Relaxed structures: LaY5N6

In LaY5N6, a fraction x of the Y atoms was replaced by Lu. Every composition used one cell of 12 atoms with 5 of these sites, and the atoms and the lattice relaxed.

LaY5N6 (C2/m), relaxed in r2SCAN+rVV10:
{"group": "C2/m", "cell": {"a": 6.073, "b": 10.519, "c": 6.065, "beta": 109.49}, "sites": [["La", "2a", 0, 0, 0], ["N", "4i", 0.241, 0.5, 0.2552], ["N", "8j", 0.243, 0.328, 0.7453], ["Y", "2d", 0, 0.5, 0.5], ["Y", "4g", 0, 0.3335, 0], ["Y", "4h", 0, 0.1685, 0.5]]}

LaY3Lu2N6 (C2), relaxed in PBEsol:
{"group": "C2", "cell": {"a": 5.983, "b": 10.355, "c": 5.962, "beta": 109.36}, "sites": [["La", "2a", 0, 0.9999, 0], ["Lu", "2a", 0, 0.334, 0], ["Lu", "2b", 0, 0.4982, 0.5], ["N", "4c", 0.2354, 0.4983, 0.2553], ["N", "4c", 0.2368, 0.3305, 0.7452], ["N", "4c", 0.2435, 0.6723, 0.7456], ["Y", "2a", 0, 0.6657, 0], ["Y", "2b", 0, 0.1682, 0.5], ["Y", "2b", 0, 0.8318, 0.5]]}

LaY3Lu2N6 (C2), relaxed in r2SCAN+rVV10:
{"group": "C2", "cell": {"a": 6.016, "b": 10.41, "c": 5.993, "beta": 109.36}, "sites": [["La", "2a", 0, 0.9999, 0], ["Lu", "2a", 0, 0.3341, 0], ["Lu", "2b", 0, 0.4979, 0.5], ["N", "4c", 0.2349, 0.4983, 0.2557], ["N", "4c", 0.2363, 0.3305, 0.7452], ["N", "4c", 0.2434, 0.6726, 0.7459], ["Y", "2a", 0, 0.6654, 0], ["Y", "2b", 0, 0.1685, 0.5], ["Y", "2b", 0, 0.8315, 0.5]]}

LaY2Lu3N6 (C2/m), relaxed in PBEsol:
{"group": "C2/m", "cell": {"a": 5.957, "b": 10.307, "c": 5.929, "beta": 109.35}, "sites": [["La", "2a", 0, 0, 0], ["Lu", "2d", 0, 0.5, 0.5], ["Lu", "4g", 0, 0.3342, 0], ["N", "4i", 0.2325, 0.5, 0.2529], ["N", "8j", 0.2396, 0.3282, 0.7475], ["Y", "4h", 0, 0.1682, 0.5]]}

LaYLu4N6 (C2), relaxed in PBEsol:
{"group": "C2", "cell": {"a": 5.924, "b": 10.254, "c": 5.902, "beta": 109.42}, "sites": [["La", "2a", 0, 0.0014, 0], ["Lu", "2a", 0, 0.3354, 0], ["Lu", "2a", 0, 0.668, 0], ["Lu", "2b", 0, 0.5006, 0.5], ["Lu", "2b", 0, 0.8313, 0.5], ["N", "4c", 0.2354, 0.497, 0.2554], ["N", "4c", 0.2362, 0.6732, 0.7441], ["N", "4c", 0.2439, 0.3274, 0.7467], ["Y", "2b", 0, 0.1681, 0.5]]}
